Crystal record: Fe3TlCd2 (P4/mmm)

This crystal was derived from Fe3GaAl2 (P4/mmm) by replacing Al by Cd, then replacing Ga by Tl.

We optimised the atoms and lattice with plane-wave PBEsol in VASP, keeping the symmetry. We then ran the hybrid HSE06 (our DFT code) on the result.

Computing times, on virtual CPUs of a shared AMD EPYC server
Method | k-points | One run
PBEsol (VASP) | 13×13×3 | not given
TASK (VASP) | 13×13×3 | not given
r2SCAN (our DFT code) | 13×13×3 | 44 s on 1 CPU
HSE06 (our DFT code) | 11×11×3 | 2.1 min on 8 CPUs
PBEsol+DMFT (w2dynamics) | 14×14×4 | not given
One run is the wall time to compute the 6-atom cell from scratch, at fixed geometry with those k-points, plus any analysis of its bands, orbitals and charges, which differs between methods. DMFT's k-points and times are for primitive cells, which can have fewer atoms, and one run covers its bands and all the iterations of its loop.

A machine-learned potential finds that this structure, once disturbed, distorts and gains at least 86 meV per atom. The anisotropy is the energy with the spins across an axis, as a mean over such directions, less that with them along it. Here that axis is the crystal's main axis of symmetry. It is the spin-orbit part alone, with no dipolar or shape energy, for a perfectly ordered crystal at 0 K, from the magnetic force theorem on a finer k-mesh than the one listed (in the first method, 23×23×6). In tests on 17 metals, PBEsol gave the measured sign for 16, but came within a factor of two for only 10. HSE06 tends to make a metal's bands too wide and its moments too large, so a GGA is often nearer to measurement. The spins were started parallel, and another order may lie lower.

Property | PBEsol | HSE06
Formation energy (eV/atom) | 0.483 | n/a
Spin moment per atom (μB) | 1.30 | 1.43
Volume per atom (Å³) | 15.96 | n/a
Magnetocrystalline anisotropy (positive for an easy axis), in meV/atom | −0.399 | n/a

It has no band gap in PBEsol, and the states at the Fermi level are mainly Fe d. It has none in HSE06 either. In our DFT code, PBEsol gives a magnetocrystalline anisotropy (positive for an easy axis) of −0.476 meV/atom. r2SCAN in our DFT code disagrees on the magnetocrystalline anisotropy (positive for an easy axis), giving −0.148 meV/atom. LDA in our DFT code disagrees on the magnetocrystalline anisotropy (positive for an easy axis), giving −0.506 meV/atom. Dynamical mean-field theory (PBEsol+DMFT in w2dynamics; U = 6.6 eV and J = 0.82 eV on Fe d) describes the paramagnet at 600 K. Such results depend on U and J. The paramagnet is a metal whose carriers scatter strongly off the large moments of Fe, so no mass enhancement is given. It has unscreened d moments of up to 2.4 μB.

At 0 K, PBEsol in our DFT code finds no imaginary vibration at the zone centre, though the machine-learned potential SevenNet-l3i5 finds it unstable, with imaginary vibration in a supercell of 24 atoms (down to 85i cm⁻¹). In PBEsol it is unstable against its elements.

{"space_group": "P4/mmm (No. 123)", "abc_angstrom": [2.848, 2.848, 11.805], "angles": [90, 90, 90], "sites": [["Cd", "2h", 0.5, 0.5, 0.1636], ["Fe", "1a", 0, 0, 0], ["Fe", "2g", 0, 0, 0.3281], ["Tl", "1d", 0.5, 0.5, 0.5]]}